Relaxed structures: WMoS2Se2

In WMoS2Se2, one Mo atom in 4 (site 2 of 2) was replaced by V, Sb or Ta. All runs used one cell of 24 atoms, in which the atoms and the lattice relaxed.

V substituting for Mo (site 2 of 2) in WMoS2Se2 (Pm), 1 in 4, spin-polarized, relaxed in PBE+D3(BJ):
24
Lattice="-5.5655 -3.2184 -0.0073 5.5655 -3.2184 0.0073 0.0166 -3.2184 12.3221" pbc="T T T"
Se -1.847 -4.828 1.397
Se -1.843 -1.609 1.393
S -4.633 -3.219 1.585
S 0.932 -3.217 1.593
W -0.923 -6.437 3.121
W -3.707 -4.828 3.118
W 1.86 -4.828 3.122
W -0.923 -3.218 3.121
S -1.854 -4.828 4.65
S 3.711 -4.828 4.655
Se 0.932 -6.434 4.85
Se 0.932 -3.221 4.85
S -0.938 -6.471 7.647
S -3.692 -4.828 7.605
S -0.938 -3.184 7.647
S 1.912 -4.828 7.652
Mo 0.944 -6.442 9.136
Mo -1.849 -4.828 9.138
V 3.721 -4.828 9.149
Mo 0.944 -3.213 9.136
Se 1.859 -8.046 10.85
Se -0.929 -6.465 10.812
Se 4.636 -6.408 10.819
Se 1.891 -4.828 10.821

Sb substituting for Mo (site 2 of 2) in WMoS2Se2 (Pm), 1 in 4, spin-polarized, relaxed in PBE+D3(BJ):
24
Lattice="-5.688 -3.2887 0.0088 5.688 -3.2887 -0.0088 -0.0205 -3.2887 12.3628" pbc="T T T"
Se -1.897 -4.933 1.429
Se -1.9 -1.644 1.431
S -4.747 -3.287 1.629
S 0.941 -3.29 1.62
W -0.95 -6.577 3.13
W -3.794 -4.933 3.129
W 1.892 -4.933 3.126
W -0.95 -3.289 3.13
S -1.899 -4.933 4.636
S 3.789 -4.933 4.629
Se 0.951 -6.58 4.828
Se 0.951 -3.286 4.828
S -0.912 -6.468 7.609
S 1.754 -4.933 7.608
S -0.912 -3.399 7.609
S -3.808 -4.933 7.725
Sb 3.776 -4.933 9.111
Mo 0.92 -6.562 9.18
Mo -1.892 -4.933 9.194
Mo 0.92 -3.304 9.18
Se 1.875 -8.222 10.844
Se 4.787 -6.672 10.91
Se -0.901 -6.483 10.919
Se 1.76 -4.933 10.919

Ta substituting for Mo (site 2 of 2) in WMoS2Se2 (Pm), 1 in 4, spin-polarized, relaxed in PBE+D3(BJ):
24
Lattice="-5.5984 -3.2374 0.0021 5.5984 -3.2374 -0.0021 -0.0047 -3.2374 12.3559" pbc="T T T"
Se -1.862 -4.856 1.411
Se -1.863 -1.619 1.412
S -4.667 -3.237 1.607
S 0.932 -3.238 1.605
W -0.932 -6.475 3.129
W -3.731 -4.856 3.128
W 1.866 -4.856 3.128
W -0.932 -3.238 3.129
S 3.732 -4.856 4.649
S -1.867 -4.856 4.651
Se 0.937 -6.475 4.848
Se 0.937 -3.237 4.848
S -0.931 -6.451 7.628
S 1.836 -4.856 7.629
S -0.931 -3.261 7.628
S -3.735 -4.856 7.657
Mo 0.929 -6.475 9.168
Mo -1.872 -4.856 9.175
Ta 3.726 -4.856 9.153
Mo 0.929 -3.237 9.168
Se 1.855 -8.093 10.869
Se -0.924 -6.46 10.884
Se 4.675 -6.49 10.882
Se 1.838 -4.856 10.887
